Computed properties of SnIn4Te7 (P-3m1)

SnIn4Te7 was built from SnSb4Te7 (P-3m1) by replacing Sb by In.

Structure relaxed by r2SCAN+rVV10 in the program VASP. Also run on that structure: the hybrid HSE06 (VASP) and revTPSS (VASP). Relaxed separately: rev-vdW-DF2 (VASP).

Computing times, on virtual CPUs of a shared Intel Xeon server
Method | k-points | One run
r2SCAN+rVV10 (VASP) | 9×9×2 | 5.3 min on 12 CPUs
rev-vdW-DF2 (VASP) | 9×9×2 | 4.6 min on 6 CPUs
revTPSS (VASP) | 9×9×2 | 36 min on 2 CPUs
HSE06 (VASP) | 8×8×2 | 26 min on 16 CPUs
One run is the wall time to compute the 12-atom cell from scratch, at fixed geometry with those k-points, plus any analysis of its bands, orbitals and charges, which differs between methods. HSE06 (VASP) takes its exact exchange from every second k-point along each axis.

HSE06 tends to make a metal's bands too wide and its moments too large, so a GGA is often nearer to measurement. The density of states is a broadened average over interpolated bands, and can be 20% or more from the value at the Fermi level itself.

The crystal is trigonal (P-3m1). Its primitive cell in extended XYZ format, in Å:
12
Lattice="4.284 0 0 -2.142 3.71 0 0 0 23.8045" pbc="T T T"
Sn 0 0 0
In 0 2.473 3.888
In 2.142 1.237 19.917
In 0 2.473 9.942
In 2.142 1.237 13.862
Te 0 0 11.902
Te 0 0 5.342
Te 0 0 18.463
Te 0 2.473 15.35
Te 2.142 1.237 8.454
Te 0 2.473 21.943
Te 2.142 1.237 1.861

Formation energy (eV/atom): r2SCAN+rVV10 gives −0.355, rev-vdW-DF2 gives −0.250
Volume per atom (Å³): r2SCAN+rVV10 gives 31.53, rev-vdW-DF2 gives 31.30
Density of states within 0.4 eV of E_F (states/eV per atom): r2SCAN+rVV10 gives 0.29, HSE06 gives 0.20, rev-vdW-DF2 gives 0.39, revTPSS gives 0.34

It has no band gap in r2SCAN+rVV10. It has none in HSE06 either. VdW-DF2 in the program VASP disagrees on the volume per atom, giving 36.36 Å³.